Hexagonal MgSc4InC2 from first principles

This crystal was modelled from MgZr4InC2 (P-6m2) by replacing Zr by Sc.

Method
r2SCAN: meta-GGA DFT (VASP), gave the structure
PBEsol: plane-wave DFT (VASP), relaxed for itself
PET-OMat-S: machine-learned potential, relaxed for itself
v2-sregTM: meta-GGA DFT (VASP), at the r2SCAN geometry

Computing times, on virtual CPUs of a shared Intel Xeon server
Method | k-points | One run
r2SCAN (VASP) | 14×14×3 | 3.4 min on 2 CPUs
PBEsol (VASP) | 14×14×3 | 3.3 min on 1 CPU
v2-sregTM (VASP) | 14×14×3 | 3 min on 2 CPUs
PET-OMat-S | n/a | under 1 s on 1 CPU
One run is the wall time to compute the 8-atom cell from scratch, at fixed geometry with those k-points, plus any analysis of its bands, orbitals and charges, which differs between methods.

The formation energy's elemental references include diamond-cubic C. v2-sregTM is a simplified and regularised form of Tao and Mo's meta-GGA. The density of states is a broadened average over interpolated bands, and can be 20% or more from the value at the Fermi level itself.

Structure
{"space_group": "P-6m2 (No. 187)", "abc_angstrom": [3.342, 3.342, 15.767], "angles": [90, 90, 120], "sites": [["C", "2h", 0.3333, 0.6667, 0.2575], ["Mg", "1e", 0.6667, 0.3333, 0], ["Sc", "2i", 0.6667, 0.3333, 0.3377], ["Sc", "2g", 0, 0, 0.1819], ["In", "1b", 0, 0, 0.5]]}

Stability
At 0 K, PET-OMat-S finds no imaginary vibration in a supercell of 32 atoms.

Properties
Property | Method and value
Formation energy (eV/atom) | r2SCAN gives −0.591, PBEsol gives −0.487, PET-OMat-S gives −0.485
Volume per atom (Å³) | r2SCAN gives 19.06, PBEsol gives 18.56, PET-OMat-S gives 19.16
Bulk modulus (GPa) | PET-OMat-S gives 64
Density of states at E_F (states/eV per atom) | r2SCAN gives 0.59, PBEsol gives 0.73, v2-sregTM gives 0.65

It has no band gap in r2SCAN, and the states at the Fermi level are mainly Sc d.